Relaxed structures: MnCr2TiSe6

In MnCr2TiSe6, one Cr atom in 6 (site 1 of 2) was replaced by Zn or Sn. All runs used one cell of 30 atoms, in which the atoms and the lattice relaxed.

Zn substituting for Cr (site 1 of 2) in MnCr2TiSe6 (R3), 1 in 6, spin-polarized, relaxed in r2SCAN (VASP):
30
Lattice="-6.4153 0 0 3.2076 -5.5558 0 0 0 17.4963" pbc="T T T"
Se -2.167 -3.6 1.331
Se -5.242 -1.88 1.331
Se -2.215 -0.077 1.331
Cr 0 -3.704 2.642
Ti -3.208 -1.852 2.858
Se -1.024 -5.481 4.203
Se 2.051 -3.702 4.203
Se -1.027 -1.928 4.203
Cr 0 0 5.512
Mn 0 -3.704 5.847
Se -2.252 -3.782 7.12
Se -5.357 -1.715 7.12
Se -2.014 -0.059 7.12
Cr -3.208 -1.852 8.445
Ti 0 0 8.702
Se -4.223 -3.633 10.004
Se -1.158 -1.841 10.004
Se -4.242 -0.082 10.004
Cr 0 -3.704 11.326
Mn -3.208 -1.852 11.661
Se 0.921 -5.41 12.953
Se -1.938 -3.649 12.953
Se 1.017 -2.053 12.953
Zn 0 0 13.868
Ti 0 -3.704 14.729
Se -4.205 -3.731 15.894
Se -1.082 -1.777 15.894
Se -4.336 -0.048 15.894
Cr -3.208 -1.852 17.256
Mn 0 0 17.429

Zn substituting for Cr (site 1 of 2) in MnCr2TiSe6 (R3), 1 in 6, spin-polarized, relaxed in PBEsol (VASP):
30
Lattice="-6.2476 0 0 3.1238 -5.4106 0 0 0 16.9853" pbc="T T T"
Se -2.086 -3.587 1.281
Se -5.188 -1.811 1.281
Se -2.098 -0.012 1.281
Cr 0 -3.607 2.639
Ti -3.124 -1.804 2.698
Se -1.043 -5.365 4.109
Se 2.044 -3.631 4.109
Se -1.001 -1.825 4.109
Cr 0 0 5.444
Mn 0 -3.607 5.533
Se -2.117 -3.616 6.892
Se -5.197 -1.769 6.892
Se -2.058 -0.026 6.892
Cr -3.124 -1.804 8.269
Ti 0 0 8.322
Se -4.157 -3.563 9.725
Se -1.084 -1.818 9.725
Se -4.131 -0.029 9.725
Cr 0 -3.607 11.063
Mn -3.124 -1.804 11.162
Se 0.934 -5.374 12.546
Se -1.997 -3.532 12.546
Se 1.063 -1.915 12.546
Zn 0 0 13.778
Ti 0 -3.607 14.065
Se -4.135 -3.601 15.483
Se -1.062 -1.78 15.483
Se -4.175 -0.029 15.483
Cr -3.124 -1.804 16.823
Mn 0 0 16.864

Sn substituting for Cr (site 1 of 2) in MnCr2TiSe6 (R3), 1 in 6, spin-polarized, relaxed in r2SCAN (VASP):
30
Lattice="-6.4857 0 0 3.2428 -5.6167 0 0 0 17.5998" pbc="T T T"
Mn 0 0 0.154
Se -2.167 -3.583 1.363
Se -5.263 -1.948 1.363
Se -2.299 -0.085 1.363
Cr 0 -3.745 2.675
Ti -3.243 -1.872 2.953
Se -1.04 -5.535 4.222
Se 2.071 -3.75 4.222
Se -1.031 -1.949 4.222
Cr 0 0 5.526
Mn 0 -3.745 5.894
Se -2.295 -3.831 7.126
Se -5.413 -1.713 7.126
Se -2.02 -0.072 7.126
Cr -3.243 -1.872 8.434
Ti 0 0 8.709
Se -4.269 -3.676 9.992
Se -1.168 -1.859 9.992
Se -4.292 -0.082 9.992
Cr 0 -3.745 11.283
Mn -3.243 -1.872 11.611
Se 0.867 -5.454 12.98
Se -1.915 -3.641 12.98
Se 1.047 -2.138 12.98
Sn 0 0 14.197
Ti 0 -3.745 14.782
Se -1.132 -5.589 16.06
Se 2.163 -3.803 16.06
Se -1.031 -1.842 16.06
Cr -3.243 -1.872 17.368

Sn substituting for Cr (site 1 of 2) in MnCr2TiSe6 (R3), 1 in 6, spin-polarized, relaxed in PBEsol (VASP):
30
Lattice="-6.3263 0 0 3.1632 -5.4788 0 0 0 17.1349" pbc="T T T"
Mn 0 0 0.05
Se -2.101 -3.598 1.343
Se -5.228 -1.86 1.343
Se -2.16 -0.021 1.343
Cr 0 -3.653 2.701
Ti -3.163 -1.826 2.789
Se -1.056 -5.421 4.151
Se 2.059 -3.683 4.151
Se -1.003 -1.854 4.151
Cr 0 0 5.473
Mn 0 -3.653 5.593
Se -2.157 -3.675 6.917
Se -5.267 -1.773 6.917
Se -2.065 -0.03 6.917
Cr -3.163 -1.826 8.274
Ti 0 0 8.346
Se -4.187 -3.604 9.738
Se -1.112 -1.824 9.738
Se -4.191 -0.051 9.738
Cr 0 -3.653 11.018
Mn -3.163 -1.826 11.137
Se 0.727 -5.419 12.597
Se -1.893 -3.399 12.597
Se 1.166 -2.14 12.597
Sn 0 0 13.787
Ti 0 -3.653 14.358
Se -1.042 -5.469 15.723
Se 2.094 -3.647 15.723
Se -1.052 -1.842 15.723
Cr -3.163 -1.826 17.044
